Relaxed structures: TmTlTe2

In TmTlTe2, every Tl atom was replaced by Ag, In or Cs. Each began in the structure of TmTlTe2, and the atoms and the lattice relaxed within its symmetry.

TmTlTe2 (R-3m), spin-polarized, not the ground state, relaxed in PBEsol:
{"group": "R-3m", "cell": {"a": 4.373, "c": 23.45}, "sites": [["Te", "6c", 0, 0, 0.2398], ["Tl", "3a", 0, 0, 0], ["Tm", "3b", 0, 0, 0.5]]}

TmCsTe2 (R-3m), held on the lattice of TmTlTe2, spin-polarized, relaxed in PBEsol:
{"group": "R-3m", "cell": {"a": 4.373, "c": 23.449}, "sites": [["Cs", "3a", 0, 0, 0], ["Te", "6c", 0, 0, 0.232], ["Tm", "3b", 0, 0, 0.5]]}
